Relaxed structures: Nb2VMo

In Nb2VMo, every Mo atom was replaced by Cr or W. Each began in the structure of Nb2VMo, and the atoms and the lattice relaxed within its symmetry.

Nb2VMo (P4/mmm), relaxed in PBEsol (our DFT code):
{"group": "P4/mmm", "cell": {"a": 3.162, "c": 6.317}, "sites": [["Mo", "1d", 0.5, 0.5, 0.5], ["Nb", "2g", 0, 0, 0.2481], ["V", "1c", 0.5, 0.5, 0]]}

Nb2VMo (P4/mmm), relaxed in vdW-DF3-opt1 (Quantum ESPRESSO):
{"group": "P4/mmm", "cell": {"a": 3.169, "c": 6.333}, "sites": [["Mo", "1d", 0.5, 0.5, 0.5], ["Nb", "2g", 0, 0, 0.2475], ["V", "1c", 0.5, 0.5, 0]]}

Nb2VMo (P4/mmm), relaxed in HSE12s (our DFT code):
{"group": "P4/mmm", "cell": {"a": 3.159, "c": 6.38}, "sites": [["Mo", "1d", 0.5, 0.5, 0.5], ["Nb", "2g", 0, 0, 0.2491], ["V", "1c", 0.5, 0.5, 0]]}

Nb2VMo (P4/mmm), relaxed in HSE06 (our DFT code):
{"group": "P4/mmm", "cell": {"a": 3.166, "c": 6.367}, "sites": [["Mo", "1d", 0.5, 0.5, 0.5], ["Nb", "2g", 0, 0, 0.2489], ["V", "1c", 0.5, 0.5, 0]]}

Nb2VCr (P4/mmm), relaxed in vdW-DF3-opt1 (Quantum ESPRESSO):
{"group": "P4/mmm", "cell": {"a": 3.091, "c": 6.237}, "sites": [["Cr", "1d", 0.5, 0.5, 0.5], ["Nb", "2g", 0, 0, 0.256], ["V", "1c", 0.5, 0.5, 0]]}

Nb2VCr (P4/mmm), relaxed in r2SCAN (our DFT code):
{"group": "P4/mmm", "cell": {"a": 3.108, "c": 6.293}, "sites": [["Cr", "1d", 0.5, 0.5, 0.5], ["Nb", "2g", 0, 0, 0.2575], ["V", "1c", 0.5, 0.5, 0]]}

Nb2VCr (P4/mmm), relaxed in HSE06 (our DFT code):
{"group": "P4/mmm", "cell": {"a": 3.081, "c": 6.331}, "sites": [["Cr", "1d", 0.5, 0.5, 0.5], ["Nb", "2g", 0, 0, 0.2601], ["V", "1c", 0.5, 0.5, 0]]}

Nb2VW (P4/mmm), relaxed in vdW-DF3-opt1 (Quantum ESPRESSO):
{"group": "P4/mmm", "cell": {"a": 3.182, "c": 6.336}, "sites": [["Nb", "2g", 0, 0, 0.2462], ["V", "1c", 0.5, 0.5, 0], ["W", "1d", 0.5, 0.5, 0.5]]}

Nb2VW (P4/mmm), relaxed in r2SCAN (our DFT code):
{"group": "P4/mmm", "cell": {"a": 3.2, "c": 6.37}, "sites": [["Nb", "2g", 0, 0, 0.2472], ["V", "1c", 0.5, 0.5, 0], ["W", "1d", 0.5, 0.5, 0.5]]}

Nb2VW (P4/mmm), relaxed in HSE12s (our DFT code):
{"group": "P4/mmm", "cell": {"a": 3.177, "c": 6.381}, "sites": [["Nb", "2g", 0, 0, 0.2463], ["V", "1c", 0.5, 0.5, 0], ["W", "1d", 0.5, 0.5, 0.5]]}

Nb2VW (P4/mmm), relaxed in HSE06 (our DFT code):
{"group": "P4/mmm", "cell": {"a": 3.183, "c": 6.374}, "sites": [["Nb", "2g", 0, 0, 0.2466], ["V", "1c", 0.5, 0.5, 0], ["W", "1d", 0.5, 0.5, 0.5]]}

Nb2VCr (P4/mmm), held on the lattice of Nb2VMo, relaxed in PBEsol (our DFT code):
{"group": "P4/mmm", "cell": {"a": 3.162, "c": 6.317}, "sites": [["Cr", "1d", 0.5, 0.5, 0.5], ["Nb", "2g", 0, 0, 0.2568], ["V", "1c", 0.5, 0.5, 0]]}

Nb2VCr (P4/mmm), held on the lattice of Nb2VMo, relaxed in vdW-DF3-opt1 (Quantum ESPRESSO):
{"group": "P4/mmm", "cell": {"a": 3.169, "c": 6.333}, "sites": [["Cr", "1d", 0.5, 0.5, 0.5], ["Nb", "2g", 0, 0, 0.2566], ["V", "1c", 0.5, 0.5, 0]]}

Nb2VCr (P4/mmm), held on the lattice of Nb2VMo, relaxed in r2SCAN (our DFT code):
{"group": "P4/mmm", "cell": {"a": 3.188, "c": 6.371}, "sites": [["Cr", "1d", 0.5, 0.5, 0.5], ["Nb", "2g", 0, 0, 0.258], ["V", "1c", 0.5, 0.5, 0]]}

Nb2VCr (P4/mmm), held on the lattice of Nb2VMo, relaxed in HSE06 (our DFT code):
{"group": "P4/mmm", "cell": {"a": 3.166, "c": 6.367}, "sites": [["Cr", "1d", 0.5, 0.5, 0.5], ["Nb", "2g", 0, 0, 0.2606], ["V", "1c", 0.5, 0.5, 0]]}
